Relaxed structures: CsHgBr3

The crystal structure of CsHgBr3 was changed from Pm-3m to P63/mmc or P63mc. The composition was held, and the atoms and the lattice relaxed within each structure's symmetry.

CsHgBr3 (Pm-3m), relaxed in PBEsol (VASP):
{"group": "Pm-3m", "cell": {"a": 5.547}, "sites": [["Br", "3c", 0, 0.5, 0.5], ["Cs", "1a", 0, 0, 0], ["Hg", "1b", 0.5, 0.5, 0.5]]}

CsHgBr3 (P63/mmc), unstable to distortion according to a learned potential, relaxed in PBEsol (VASP):
{"group": "P6_3/mmc", "cell": {"a": 7.635, "c": 6.841}, "sites": [["Br", "6h", 0.169, 0.3381, 0.25], ["Cs", "2d", "1/3", "2/3", 0.75], ["Hg", "2a", 0, 0, 0]]}

CsHgBr3 (P63mc), unstable to distortion according to a learned potential, relaxed in PBEsol (VASP):
{"group": "P6_3mc", "cell": {"a": 7.635, "c": 6.841}, "sites": [["Br", "6c", 0.169, 0.3381, 0.1313], ["Cs", "2b", "1/3", "2/3", 0.6331], ["Hg", "2a", 0, 0, 0.3814]]}
